Relaxed structures: Cu4CoAl5

In Cu4CoAl5, every Cu atom was replaced by Ru or Ag. Each began in the structure of Cu4CoAl5, and the atoms and the lattice relaxed within its symmetry.

Cu4CoAl5 (P4/mmm), spin-polarized, relaxed in r2SCAN (VASP):
{"group": "P4/mmm", "cell": {"a": 2.947, "c": 14.492}, "sites": [["Al", "1d", 0.5, 0.5, 0.5], ["Al", "2h", 0.5, 0.5, 0.0923], ["Al", "2h", 0.5, 0.5, 0.297], ["Co", "1a", 0, 0, 0], ["Cu", "2g", 0, 0, 0.1962], ["Cu", "2g", 0, 0, 0.3999]]}

Cu4CoAl5 (P4/mmm), spin-polarized, relaxed in PBEsol (VASP):
{"group": "P4/mmm", "cell": {"a": 2.913, "c": 14.811}, "sites": [["Al", "1d", 0.5, 0.5, 0.5], ["Al", "2h", 0.5, 0.5, 0.091], ["Al", "2h", 0.5, 0.5, 0.2956], ["Co", "1a", 0, 0, 0], ["Cu", "2g", 0, 0, 0.1947], ["Cu", "2g", 0, 0, 0.3986]]}

Ru4CoAl5 (P4/mmm), relaxed in r2SCAN (VASP):
{"group": "P4/mmm", "cell": {"a": 2.959, "c": 14.752}, "sites": [["Al", "1d", 0.5, 0.5, 0.5], ["Al", "2h", 0.5, 0.5, 0.0951], ["Al", "2h", 0.5, 0.5, 0.2966], ["Co", "1a", 0, 0, 0], ["Ru", "2g", 0, 0, 0.194], ["Ru", "2g", 0, 0, 0.3985]]}

Ru4CoAl5 (P4/mmm), relaxed in PBEsol (VASP):
{"group": "P4/mmm", "cell": {"a": 2.954, "c": 14.718}, "sites": [["Al", "1d", 0.5, 0.5, 0.5], ["Al", "2h", 0.5, 0.5, 0.0948], ["Al", "2h", 0.5, 0.5, 0.2966], ["Co", "1a", 0, 0, 0], ["Ru", "2g", 0, 0, 0.1942], ["Ru", "2g", 0, 0, 0.3985]]}

Ag4CoAl5 (P4/mmm), spin-polarized, relaxed in PBEsol (VASP):
{"group": "P4/mmm", "cell": {"a": 2.894, "c": 18.052}, "sites": [["Ag", "2g", 0, 0, 0.1804], ["Ag", "2g", 0, 0, 0.3915], ["Al", "1d", 0.5, 0.5, 0.5], ["Al", "2h", 0.5, 0.5, 0.0754], ["Al", "2h", 0.5, 0.5, 0.2861], ["Co", "1a", 0, 0, 0]]}

Ru4CoAl5 (P4/mmm), held on the lattice of Cu4CoAl5, relaxed in r2SCAN (VASP):
{"group": "P4/mmm", "cell": {"a": 2.947, "c": 14.495}, "sites": [["Al", "1d", 0.5, 0.5, 0.5], ["Al", "2h", 0.5, 0.5, 0.0949], ["Al", "2h", 0.5, 0.5, 0.2965], ["Co", "1a", 0, 0, 0], ["Ru", "2g", 0, 0, 0.194], ["Ru", "2g", 0, 0, 0.3985]]}

Ru4CoAl5 (P4/mmm), held on the lattice of Cu4CoAl5, relaxed in PBEsol (VASP):
{"group": "P4/mmm", "cell": {"a": 2.913, "c": 14.809}, "sites": [["Al", "1d", 0.5, 0.5, 0.5], ["Al", "2h", 0.5, 0.5, 0.0941], ["Al", "2h", 0.5, 0.5, 0.2964], ["Co", "1a", 0, 0, 0], ["Ru", "2g", 0, 0, 0.194], ["Ru", "2g", 0, 0, 0.3984]]}
